Crystal record: Sr2MnO3F (P4/nmm)

The starting structure is that of Ba2InO3F (P4/nmm), with In replaced by Mn, and Ba replaced by Sr.

VASP relaxed the atoms and the lattice in PBE+U, with PBE PAW potentials (O, F, Mn_pv, Sr_sv), a 520 eV cutoff, Gaussian smearing of 0.05 eV, U = 3.9 eV on Mn d and 6×6×2 k-points along the computed cell's own vectors. r2SCAN was run once at that geometry, with no U, from the same starting spins. The spins are collinear and spin–orbit coupling is left out, so no moment has an orbital part. An atom's moment is the part within a sphere round it, so the atoms' moments needn't add up to the cell's. In a test, such moments on V to Ni lay typically 0.2 to 0.4 μB from measured ordered moments. In a test, a search of spin orders like the one below ended with antiparallel spins for three in four known antiferromagnets, and with parallel ones for seven in eight ferromagnets.

Computing times, on virtual CPUs of a shared Intel Xeon server
Method | k-points | Work | Runs | Total CPU time
PBE+U (VASP) | 6×6×2 | 1 cell of 14 atoms, relaxed | 7 | 5.2 h
r2SCAN (VASP) | 6×6×2 | 1 cell of 14 atoms, fixed geometry | 1 | 43 min
A total includes any relaxation, mostly from another method's geometry, and further runs for band edges, spin states, other properties or references, whose cells and meshes can differ.

In a metal, r2SCAN tends to overstate moments. The PBE+U formation energy is against the pure elements, each relaxed by the same method but with no U on Mn. It includes the fitted corrections of Wang et al. (2021) that the Materials Project uses: −0.687 eV for each O, −0.462 eV for each F and −1.668 eV for each Mn. In a test on known compounds, such values lay typically 0.05 eV per atom from measured enthalpies, and over 0.18 in one case of ten. It doesn't show whether the crystal is stable against other compounds.

The crystal is tetragonal, P4/nmm (No. 129, origin choice 1), with a = 3.853 Å, c = 13.580 Å. These and the sites are of the conventional cell, and the computed one has 14 atoms.

Element | Site | Position | Spin moment in PBE+U (μB) | Spin moment in r2SCAN (μB)
O | 4f | 0, 0, 0.2568 | −0.03 | 0.02
O | 2c | 0, 1/2, 0.0820 | 0.07 | 0.11
F | 2c | 0, 1/2, 0.4361 | 0.01 | 0.01
Mn | 2c | 0, 1/2, 0.2332 | 3.81 | 3.66
Sr | 2c | 1/2, 0, 0.0992 | 0.00 | 0.00
Sr | 2c | 1/2, 0, 0.3780 | 0.01 | 0.01

Net spin moment of the 14-atom cell: PBE+U gives 8.00 μB, r2SCAN gives 8.00 μB
Formation energy: PBE+U gives −2.995 eV/atom
Volume: PBE+U gives 14.40 Å³ per atom

In PBE+U the state given has parallel spins, and no gap or one of under 0.1 eV. Its spins started with sizes of 5 μB on Mn. The crystal was first relaxed from a start with parallel spins, and two other patterns of signs were then tried at that geometry. The first state is the one given. The nearest other had antiparallel spins that cancel, and lay within 1 meV per atom of Mn of it, above or below. So small a difference leaves the true order open. The relaxation kept the symmetry of the atoms and their starting spins. Any distortions of under 0.02 Å were then averaged out.